Relaxed structures: Te2V2O9

In Te2V2O9, every V atom was replaced by Nb or Ta. Each began in the structure of Te2V2O9, and the atoms and the lattice relaxed within its symmetry.

Te2Ta2O9 (Fdd2), held on the lattice of Te2V2O9, relaxed in PBEsol (VASP):
{"group": "Fdd2", "cell": {"a": 6.753, "b": 27.998, "c": 7.051}, "sites": [["O", "8a", 0, 0, 0.5156], ["O", "16b", 0.0044, 0.2987, 0.9907], ["O", "16b", 0.0194, 0.0969, 0.4871], ["O", "16b", 0.0443, 0.394, 0.3828], ["O", "16b", 0.1027, 0.2936, 0.3875], ["Ta", "16b", 0.0298, 0.3374, 0.2117], ["Te", "16b", 0.0389, 0.2947, 0.7164]]}
